Computed properties of Ba2PtF6 (I4/mmm)

Ba2PtF6 was derived from Ba2NiF6 (I4/mmm) by replacing Ni by Pt.

Method
VASP relaxed the cell in r2SCAN, with PBE PAW potentials (F, Ba_sv_GW, Pt), a 520 eV cutoff, Gaussian smearing of 0.1 eV. A copy was also relaxed with PBEsol (Quantum ESPRESSO) and the machine-learned potential MACE-MPA-0.

Computing times, on virtual CPUs of a shared Intel Xeon server
Method | k-points | One run
r2SCAN (VASP) | 8×8×8 | not given
r2SCAN (GPAW) | 8×8×8 | 23 min on 2 CPUs
PBEsol (Quantum ESPRESSO) | 8×8×8 | not given
mBEEF (VASP) | 8×8×8 | not given
MACE-MPA-0 | n/a | under 1 s on 1 CPU
One run is the wall time to compute the 9-atom cell from scratch, at fixed geometry with those k-points, plus any analysis of its bands, orbitals and charges, which differs between methods.

The cell's proportions changed by 23% as it relaxed. A machine-learned potential finds that this structure, once disturbed, distorts and gains at least 149 meV per atom. The density of states is a broadened average over interpolated bands, and can be 20% or more from the value at the Fermi level itself. A review of the runs doubts the band gap, density of states and formation energy from PBEsol (Quantum ESPRESSO), r2SCAN (VASP) and mBEEF (VASP), as a missing or small moment may come from starting with too little spin, or none.

Structure
data_Ba2PtF6
_symmetry_space_group_name_H-M 'I4/mmm'
_symmetry_Int_Tables_number 139
_cell_length_a 4.495
_cell_length_b 4.495
_cell_length_c 14.285
_cell_angle_alpha 90
_cell_angle_beta 90
_cell_angle_gamma 90
loop_
_atom_site_label
_atom_site_fract_x
_atom_site_fract_y
_atom_site_fract_z
F1 0 0.5 0
F2 0 0.5 0.25
F3 0 0 0.1401
Pt1 0 0 0
Ba1 0 0 0.3452

Properties
Method | Formation energy (eV/atom) | Volume per atom (Å³) | Density of states at E_F (states/eV per atom)
r2SCAN | −3.078 | 16.04 | 0.12
PBEsol | −2.783 | 15.88 | 0.12
MACE-MPA-0 | n/a | 17.11 | n/a

It has no band gap in r2SCAN, and the states at the Fermi level are mainly Pt d. The hybrid HSE06 in the program VASP has no result, as it failed a test of convergence.

Stability
At 0 K, MACE-MPA-0 finds it unstable, with imaginary vibration at the zone centre (down to 37i cm⁻¹).